Relaxed structures: Li

In pure Li, every Li atom was replaced by Mg, Sc or Cd. Each began in the structure of Li, and the atoms and the lattice relaxed within its symmetry.

Li (Fm-3m), relaxed in r2SCAN (VASP):
{"group": "Fm-3m", "cell": {"a": 4.329}, "sites": [["Li", "4a", 0, 0, 0]]}
